Relaxed structures: VSb3Se8

Sheets with different numbers of (0001) layers were taken from layered VSb3Se8, stacked as in the bulk. Indices refer to the conventional cell of the ordered crystal (R-3m). Each sheet stands free in vacuum, and its atoms and in-plane lattice relaxed.

VSb3Se8 (R-3m), spin-polarized, relaxed in rVV10:
{"group": "R-3m", "cell": {"a": 7.781, "c": 18.288}, "sites": [["Sb", "9e", 0, 0.5, 0], ["Se", "6c", 0, 0, 0.2393], ["Se", "18h", 0.0288, 0.5144, 0.7505], ["V", "3a", 0, 0, 0]]}

A sheet of VSb3Se8 (R-3m), 1 layer, spin-polarized, relaxed in r2SCAN+D3(BJ):
12
Lattice="7.5828 0 0 -3.7914 6.5669 0 0 0 16.4427" pbc="T T F"
Se 3.791 2.189 6.553
Se 0 2.054 6.718
Se -2.013 5.54 6.718
Se 2.013 5.54 6.718
V 0 0 8.221
Sb 3.791 0 8.221
Sb -1.896 3.283 8.221
Sb 1.896 3.283 8.221
Se 1.778 1.027 9.725
Se 5.804 1.027 9.725
Se 3.791 4.513 9.725
Se 0 4.378 9.89

A sheet of VSb3Se8 (R-3m), 1 layer, spin-polarized, relaxed in rVV10:
12
Lattice="7.7433 0 0 -3.8717 6.7059 0 0 0 16.4427" pbc="T T F"
Se 3.872 2.235 6.502
Se 0 2.038 6.691
Se -2.107 5.687 6.691
Se 2.107 5.687 6.691
V 0 0 8.221
Sb 3.872 0 8.221
Sb -1.936 3.353 8.221
Sb 1.936 3.353 8.221
Se 1.765 1.019 9.751
Se 5.978 1.019 9.751
Se 3.872 4.668 9.751
Se 0 4.471 9.94

A sheet of VSb3Se8 (R-3m), 2 layers, spin-polarized, relaxed in r2SCAN+D3(BJ):
24
Lattice="7.5832 0 0 -3.7916 6.5673 0 0 0 22.5524" pbc="T T F"
Se 3.792 2.189 6.518
Se 0 2.051 6.69
Se -2.015 5.542 6.69
Se 2.015 5.542 6.69
V 0 0 8.201
Sb 3.792 0.002 8.19
Sb 1.898 3.283 8.19
Sb 5.686 3.283 8.19
Se 1.784 1.03 9.699
Se 5.799 1.03 9.699
Se 3.792 4.507 9.699
Se 0 4.378 9.86
Se 0 0 12.692
Se -1.784 3.348 12.853
Se 1.784 3.348 12.853
Se 0 6.438 12.853
Sb 1.898 1.096 14.362
Sb 5.686 1.096 14.362
V 0 4.378 14.351
Sb 3.792 4.376 14.362
Se 0 2.327 15.862
Se -1.777 5.404 15.862
Se 1.777 5.404 15.862
Se 3.792 2.189 16.034

A sheet of VSb3Se8 (R-3m), 2 layers, spin-polarized, relaxed in rVV10:
24
Lattice="7.7621 0 0 -3.8811 6.7222 0 0 0 22.5524" pbc="T T F"
Se 3.881 2.241 6.489
Se 0 2.027 6.699
Se -2.126 5.709 6.699
Se 2.126 5.709 6.699
Sb 3.881 0.002 8.203
Sb 1.942 3.36 8.203
Sb 5.82 3.36 8.203
V 0 0 8.282
Se 1.785 1.031 9.765
Se 5.977 1.031 9.765
Se 3.881 4.661 9.765
Se 0 4.481 9.928
Se 0 0 12.624
Se -1.785 3.451 12.787
Se 1.785 3.451 12.787
Se 0 6.543 12.787
Sb 1.942 1.121 14.349
Sb 5.82 1.121 14.349
V 0 4.481 14.271
Sb 3.881 4.479 14.349
Se 0 2.455 15.853
Se -1.755 5.495 15.853
Se 1.755 5.495 15.853
Se 3.881 2.241 16.063
